Trigonal Be4GeSn from first principles

Be4GeSn was built from Mg4GeSn (R-3m) by replacing Mg by Be.

How was it computed?
VASP relaxed the cell in r2SCAN, with PBE PAW potentials (Be, Ge_d, Sn_d), a 500 eV cutoff, Gaussian smearing of 0.1 eV. A copy was also relaxed with PBEsol (VASP) and the machine-learned potential PET-OMAD-S.

Computing times, on virtual CPUs of a shared Intel Xeon server
Method | k-points | One run
r2SCAN (VASP) | 11×11×11 | 4 min on 2 CPUs
PBEsol (VASP) | 11×11×11 | 2.1 min on 1 CPU
SCAN (VASP) | 11×11×11 | 3 min on 1 CPU
HSE06 (VASP) | 10×10×10 | 26 min on 16 CPUs
PET-OMAD-S | n/a | under 1 s on 1 CPU
One run is the wall time to compute the 6-atom cell from scratch, at fixed geometry with those k-points, plus any analysis of its bands, orbitals and charges, which differs between methods. HSE06 (VASP) takes its exact exchange from every second k-point along each axis.

A machine-learned potential finds that this structure, once disturbed, distorts and gains at least 64 meV per atom. The density of states is a broadened average over interpolated bands, and can be 20% or more from the value at the Fermi level itself.

Where are the atoms?
The crystal is trigonal (R-3m). Its primitive cell in extended XYZ format, in Å:
6
Lattice="1.9663 3.4057 0 -1.9663 3.4057 0 0 -2.2704 6.5056" pbc="T T T"
Be 0 0 2.497
Be 0 4.541 4.008
Be 0 2.27 0.957
Be 0 2.27 5.549
Ge 0 2.27 3.253
Sn 0 0 0

What does the calculation predict?
Property | Method and value
Formation energy (eV/atom) | r2SCAN gives 0.409, PBEsol gives 0.386, PET-OMAD-S gives 0.384
Volume per atom (Å³) | r2SCAN gives 14.52, PBEsol gives 14.26, PET-OMAD-S gives 14.26
Bulk modulus (GPa) | PBEsol gives 86, PET-OMAD-S gives 86
Density of states at E_F (states/eV per atom) | r2SCAN gives 0.13, PBEsol gives 0.16
Shear modulus (GPa) | PBEsol gives 18, PET-OMAD-S gives 20
Debye temperature from elasticity (K) | PBEsol gives 280, PET-OMAD-S gives 296
Highest phonon at Γ (cm⁻¹) | PBEsol gives 490, PET-OMAD-S gives 491

It has no band gap in r2SCAN, and the states at the Fermi level are mainly Be s and Be p. It has none in HSE06 either.

What is known of its stability?
At 0 K, PBEsol finds it unstable, with imaginary vibration at the zone centre (down to 62i cm⁻¹). In r2SCAN it is unstable against its elements.